Relaxed structures: SbS2

In SbS2, every S atom was replaced by O or Te. Each began in the structure of SbS2, and the atoms and the lattice relaxed within its symmetry.

SbS2 (C2/m), relaxed in BEEF-vdW (VASP):
{"group": "C2/m", "cell": {"a": 15.493, "b": 3.984, "c": 12.155, "beta": 123.42}, "sites": [["S", "4i", 0.0316, 0.5, 0.9433], ["S", "4i", 0.0804, 0.5, 0.5534], ["S", "4i", 0.1694, 0, 0.8582], ["S", "4i", 0.2101, 0.5, 0.3588], ["Sb", "4i", 0.1212, 0, 0.4261], ["Sb", "4i", 0.1851, 0, 0.0724]]}

SbO2 (C2/m), relaxed in r2SCAN+D3(BJ) (our DFT code):
{"group": "C2/m", "cell": {"a": 11.973, "b": 3.38, "c": 10.032, "beta": 120.29}, "sites": [["O", "4i", 0.0392, 0.5, 0.9623], ["O", "4i", 0.0711, 0.5, 0.5363], ["O", "4i", 0.1895, 0, 0.8904], ["O", "4i", 0.22, 0.5, 0.3905], ["Sb", "4i", 0.1102, 0, 0.4071], ["Sb", "4i", 0.1887, 0, 0.0917]]}

SbO2 (C2/m), relaxed in rVV10 (our DFT code):
{"group": "C2/m", "cell": {"a": 12.351, "b": 3.474, "c": 9.924, "beta": 123.19}, "sites": [["O", "4i", 0.0381, 0.5, 0.9616], ["O", "4i", 0.072, 0.5, 0.5371], ["O", "4i", 0.1836, 0, 0.882], ["O", "4i", 0.215, 0.5, 0.3819], ["Sb", "4i", 0.1068, 0, 0.4014], ["Sb", "4i", 0.1943, 0, 0.0984]]}

SbO2 (C2/m), relaxed in BEEF-vdW (VASP):
{"group": "C2/m", "cell": {"a": 12.31, "b": 3.456, "c": 10.517, "beta": 120.94}, "sites": [["O", "4i", 0.0392, 0.5, 0.964], ["O", "4i", 0.0709, 0.5, 0.5357], ["O", "4i", 0.1886, 0, 0.8924], ["O", "4i", 0.2178, 0.5, 0.392], ["Sb", "4i", 0.1119, 0, 0.4129], ["Sb", "4i", 0.1892, 0, 0.0874]]}

SbO2 (C2/m), relaxed in HSE06+D3(BJ) (our DFT code):
{"group": "C2/m", "cell": {"a": 11.9, "b": 3.368, "c": 9.794, "beta": 120.68}, "sites": [["O", "4i", 0.0384, 0.5, 0.9619], ["O", "4i", 0.0702, 0.5, 0.5354], ["O", "4i", 0.1894, 0, 0.8879], ["O", "4i", 0.2194, 0.5, 0.3885], ["Sb", "4i", 0.1095, 0, 0.4046], ["Sb", "4i", 0.1889, 0, 0.0932]]}

SbTe2 (C2/m), relaxed in r2SCAN+D3(BJ) (our DFT code):
{"group": "C2/m", "cell": {"a": 18.011, "b": 4.332, "c": 13.186, "beta": 127.41}, "sites": [["Sb", "4i", 0.1214, 0, 0.4164], ["Sb", "4i", 0.192, 0, 0.0756], ["Te", "4i", 0.0358, 0.5, 0.932], ["Te", "4i", 0.0944, 0.5, 0.5573], ["Te", "4i", 0.1589, 0, 0.8378], ["Te", "4i", 0.2024, 0.5, 0.3414]]}

SbTe2 (C2/m), relaxed in rVV10 (our DFT code):
{"group": "C2/m", "cell": {"a": 18.343, "b": 4.413, "c": 13.321, "beta": 128.03}, "sites": [["Sb", "4i", 0.1202, 0, 0.4135], ["Sb", "4i", 0.1942, 0, 0.0786], ["Te", "4i", 0.0368, 0.5, 0.9324], ["Te", "4i", 0.0952, 0.5, 0.5573], ["Te", "4i", 0.1552, 0, 0.8331], ["Te", "4i", 0.201, 0.5, 0.3377]]}

SbTe2 (C2/m), relaxed in BEEF-vdW (VASP):
{"group": "C2/m", "cell": {"a": 18.23, "b": 4.425, "c": 13.676, "beta": 126.72}, "sites": [["Sb", "4i", 0.1244, 0, 0.4255], ["Sb", "4i", 0.1904, 0, 0.0714], ["Te", "4i", 0.0362, 0.5, 0.9336], ["Te", "4i", 0.0951, 0.5, 0.5612], ["Te", "4i", 0.1601, 0, 0.8414], ["Te", "4i", 0.2004, 0.5, 0.3431]]}

SbTe2 (C2/m), relaxed in HSE06+D3(BJ) (our DFT code):
{"group": "C2/m", "cell": {"a": 17.779, "b": 4.226, "c": 12.481, "beta": 128.61}, "sites": [["Sb", "4i", 0.1147, 0, 0.3954], ["Sb", "4i", 0.1975, 0, 0.0874], ["Te", "4i", 0.0368, 0.5, 0.9301], ["Te", "4i", 0.0932, 0.5, 0.5484], ["Te", "4i", 0.1535, 0, 0.8286], ["Te", "4i", 0.2071, 0.5, 0.3377]]}
